Relaxed structures: TaMoCo5Al

In TaMoCo5Al, a fraction x of the Ta atoms was replaced by Nb. Every composition used one cell of 16 atoms with 2 of these sites, and the atoms and the lattice relaxed.

TaMoCo5Al (Amm2), relaxed in r2SCAN:
{"group": "Amm2", "cell": {"a": 4.133, "b": 5.289, "c": 8.734}, "sites": [["Al", "2b", 0.5, 0, 0.1414], ["Co", "2a", 0, 0, 0.8476], ["Co", "4d", 0, 0.2397, 0.0884], ["Co", "4e", 0.5, 0.2487, 0.411], ["Mo", "2a", 0, 0, 0.3469], ["Ta", "2b", 0.5, 0, 0.6652]]}

TaMoCo5Al (Amm2), relaxed in PBEsol:
{"group": "Amm2", "cell": {"a": 4.123, "b": 5.274, "c": 8.699}, "sites": [["Al", "2b", 0.5, 0, 0.1427], ["Co", "2a", 0, 0, 0.847], ["Co", "4d", 0, 0.2391, 0.0884], ["Co", "4e", 0.5, 0.2485, 0.411], ["Mo", "2a", 0, 0, 0.3464], ["Ta", "2b", 0.5, 0, 0.6651]]}

TaMoCo5Al (Amm2), relaxed in r2SCAN+rVV10:
{"group": "Amm2", "cell": {"a": 4.123, "b": 5.273, "c": 8.712}, "sites": [["Al", "2b", 0.5, 0, 0.1417], ["Co", "2a", 0, 0, 0.8476], ["Co", "4d", 0, 0.2398, 0.0883], ["Co", "4e", 0.5, 0.249, 0.4111], ["Mo", "2a", 0, 0, 0.3468], ["Ta", "2b", 0.5, 0, 0.6652]]}

TaMoCo5Al (Amm2), relaxed in HSE06:
{"group": "Amm2", "cell": {"a": 4.09, "b": 5.243, "c": 8.788}, "sites": [["Al", "2b", 0.5, 0, 0.1393], ["Co", "2a", 0, 0, 0.8447], ["Co", "4d", 0, 0.2439, 0.0888], ["Co", "4e", 0.5, 0.2468, 0.912], ["Mo", "2a", 0, 0, 0.3486], ["Ta", "2b", 0.5, 0, 0.6659]]}

TaNbMo2Co10Al2 (Imm2), relaxed in PBEsol:
{"group": "Imm2", "cell": {"a": 5.265, "b": 8.248, "c": 8.708}, "sites": [["Al", "2a", 0, 0, 0.857], ["Al", "2b", 0, 0.5, 0.8567], ["Co", "4c", 0.2488, 0.5, 0.589], ["Co", "4c", 0.2492, 0, 0.5886], ["Co", "4d", 0, 0.2502, 0.1532], ["Co", "8e", 0.2396, 0.2503, 0.912], ["Mo", "4d", 0, 0.2497, 0.654], ["Nb", "2b", 0, 0.5, 0.3341], ["Ta", "2a", 0, 0, 0.3346]]}

TaNbMo2Co10Al2 (Imm2), relaxed in r2SCAN+rVV10:
{"group": "Imm2", "cell": {"a": 5.267, "b": 8.252, "c": 8.722}, "sites": [["Al", "2a", 0, 0, 0.1424], ["Al", "2b", 0, 0.5, 0.1418], ["Co", "4c", 0.2494, 0, 0.4109], ["Co", "4c", 0.2497, 0.5, 0.4116], ["Co", "4d", 0, 0.25, 0.8475], ["Co", "8e", 0.2401, 0.2496, 0.0879], ["Mo", "4d", 0, 0.2504, 0.3463], ["Nb", "2a", 0, 0, 0.6662], ["Ta", "2b", 0, 0.5, 0.6655]]}

TaNbMo2Co10Al2 (Imm2), relaxed in HSE06:
{"group": "Imm2", "cell": {"a": 5.233, "b": 8.18, "c": 8.8}, "sites": [["Al", "2a", 0, 0, 0.1404], ["Al", "2b", 0, 0.5, 0.1398], ["Co", "4c", 0.2451, 0, 0.9124], ["Co", "4c", 0.2456, 0.5, 0.9116], ["Co", "4d", 0, 0.2498, 0.8438], ["Co", "8e", 0.2451, 0.25, 0.0887], ["Mo", "4d", 0, 0.2507, 0.3487], ["Nb", "2a", 0, 0, 0.666], ["Ta", "2b", 0, 0.5, 0.6655]]}

TaNbMo2Co10Al2 (Imm2), relaxed in HISS (doubtful: the cells may differ in a second way, such as a distortion that only some of them made, so their differences needn't come from the stated change):
{"group": "Imm2", "cell": {"a": 5.262, "b": 8.176, "c": 8.66}, "sites": [["Al", "2a", 0, 0, 0.8622], ["Al", "2b", 0, 0.5, 0.876], ["Co", "4c", 0.2316, 0, 0.5938], ["Co", "4c", 0.2469, 0, 0.0861], ["Co", "4d", 0, 0.2478, 0.1503], ["Co", "8e", 0.2452, 0.2508, 0.9088], ["Mo", "4d", 0, 0.2509, 0.6513], ["Nb", "2b", 0, 0.5, 0.3317], ["Ta", "2a", 0, 0, 0.3318]]}

NbMoCo5Al (Amm2), relaxed in r2SCAN:
{"group": "Amm2", "cell": {"a": 4.138, "b": 5.274, "c": 8.755}, "sites": [["Al", "2b", 0.5, 0, 0.1421], ["Co", "2a", 0, 0, 0.8475], ["Co", "4d", 0, 0.2404, 0.0875], ["Co", "4e", 0.5, 0.2498, 0.4113], ["Mo", "2a", 0, 0, 0.3459], ["Nb", "2b", 0.5, 0, 0.6668]]}

NbMoCo5Al (Amm2), relaxed in PBEsol:
{"group": "Amm2", "cell": {"a": 4.126, "b": 5.257, "c": 8.717}, "sites": [["Al", "2b", 0.5, 0, 0.1435], ["Co", "2a", 0, 0, 0.8466], ["Co", "4d", 0, 0.24, 0.0877], ["Co", "4e", 0.5, 0.2496, 0.4113], ["Mo", "2a", 0, 0, 0.3456], ["Nb", "2b", 0.5, 0, 0.6663]]}

NbMoCo5Al (Amm2), relaxed in r2SCAN+rVV10:
{"group": "Amm2", "cell": {"a": 4.128, "b": 5.26, "c": 8.732}, "sites": [["Al", "2b", 0.5, 0, 0.1423], ["Co", "2a", 0, 0, 0.8475], ["Co", "4d", 0, 0.2404, 0.0875], ["Co", "4e", 0.5, 0.25, 0.9113], ["Mo", "2a", 0, 0, 0.3458], ["Nb", "2b", 0.5, 0, 0.6667]]}

NbMoCo5Al (Amm2), relaxed in HSE06:
{"group": "Amm2", "cell": {"a": 4.091, "b": 5.225, "c": 8.805}, "sites": [["Al", "2b", 0.5, 0, 0.1406], ["Co", "2a", 0, 0, 0.8434], ["Co", "4d", 0, 0.2458, 0.0886], ["Co", "4e", 0.5, 0.2446, 0.9121], ["Mo", "2a", 0, 0, 0.3486], ["Nb", "2b", 0.5, 0, 0.666]]}
